Monoclinic La3Rh4Ga2 from first principles

The starting structure is a calculated one from the Alexandria database (agm002151049).

How was it computed?
Structure relaxed by r2SCAN in our DFT code. Also run on that structure: the hybrid HSE06 (our DFT code). Relaxed separately: PBEsol (our DFT code) and the machine-learned potential PET-OMat-S.

Computing times, on virtual CPUs of a shared AMD EPYC server
Method | k-points | One run
r2SCAN (our DFT code) | 9×9×4 | 2.3 min on 1 CPU
r2SCAN (VASP) | 9×9×4 | not given
PBEsol (our DFT code) | 9×9×4 | 95 s on 1 CPU
HSE06 (our DFT code) | 9×9×4 | 67 s on 12 CPUs
HSEsol (our DFT code) | 9×9×4 | 67 s on 12 CPUs
PET-OMat-S | n/a | under 1 s on 1 CPU
One run is the wall time to compute the 9-atom cell from scratch, at fixed geometry with those k-points, plus any analysis of its bands, orbitals and charges, which differs between methods.

HSE06 tends to make a metal's bands too wide and its moments too large, so a GGA is often nearer to measurement. The density of states is a broadened average over interpolated bands, and can be 20% or more from the value at the Fermi level itself.

What does the calculation predict?
Property | r2SCAN | HSE06 | PBEsol | PET-OMat-S
Formation energy (eV/atom) | −0.831 | n/a | −0.744 | −0.768
Volume per atom (Å³) | 21.12 | n/a | 20.45 | 21.51
Bulk modulus (GPa) | n/a | n/a | 103 | 88
Density of states at E_F (states/eV per atom) | 0.59 | 0.48 | 0.62 | n/a
Highest phonon at Γ (cm⁻¹) | n/a | n/a | 237 | 228

It has no band gap in r2SCAN, and the states at the Fermi level are mainly La d and Rh d. It has none in HSE06 or HSEsol either.

What is known of its stability?
At 0 K, PBEsol finds no imaginary vibration at the zone centre.

Where are the atoms?
data_La3Rh4Ga2
_symmetry_space_group_name_H-M 'C2/m'
_symmetry_Int_Tables_number 12
_cell_length_a 10.444
_cell_length_b 4.235
_cell_length_c 8.663
_cell_angle_alpha 90
_cell_angle_beta 97.18
_cell_angle_gamma 90
loop_
_atom_site_label
_atom_site_fract_x
_atom_site_fract_y
_atom_site_fract_z
Ga1 0.3187 0 0.2104
Rh1 0.0948 0 0.639
Rh2 0.716 0 0.0905
La1 0 0 0
La2 0.6207 0 0.3792